Relaxed structures: Ni3Au2Cd3

One point defect at a time was put into Ni3Au2Cd3: Cd vacancy (next to 4 Au, 4 Cd and 4 Ni); Au vacancy (next to 4 Cd and 8 Ni). The perfect cell has 32 atoms. Its lattice was held, and the atoms relaxed.

A neutral Cd vacancy (next to 4 Au, 4 Cd and 4 Ni) in Ni3Au2Cd3 (Pmmm), 32-atom cell, relaxed in PBE:
{"group": "Fmmm", "cell": {"a": 8.086, "b": 15.608, "c": 16.259}, "sites": [["Au", "16k", 0.25, 0.1274, 0.25], ["Au", "16o", 0.2435, 0.1181, 0], ["Cd", "4b", 0, 0, 0.5], ["Cd", "8h", 0, 0.2484, 0], ["Cd", "16m", 0, 0.1125, 0.1279], ["Cd", "16m", 0, 0.1279, 0.3677], ["Ni", "8c", 0, 0.25, 0.25], ["Ni", "8i", 0, 0, 0.2523], ["Ni", "16j", 0.25, 0.25, 0.1304], ["Ni", "16n", 0.2368, 0, 0.3652]]}

A neutral Au vacancy (next to 4 Cd and 8 Ni) in Ni3Au2Cd3 (Pmmm), 32-atom cell, relaxed in PBE:
{"group": "Fmmm", "cell": {"a": 8.086, "b": 15.608, "c": 16.259}, "sites": [["Au", "4b", 0, 0, 0.5], ["Au", "8c", 0, 0.25, 0.25], ["Au", "8h", 0, 0.243, 0], ["Au", "8i", 0, 0, 0.2654], ["Cd", "16j", 0.25, 0.25, 0.1191], ["Cd", "16k", 0.25, 0.1201, 0.25], ["Cd", "16n", 0.2093, 0, 0.1013], ["Ni", "16m", 0, 0.1245, 0.3843], ["Ni", "16m", 0, 0.1308, 0.1241], ["Ni", "16o", 0.2373, 0.1307, 0.5]]}
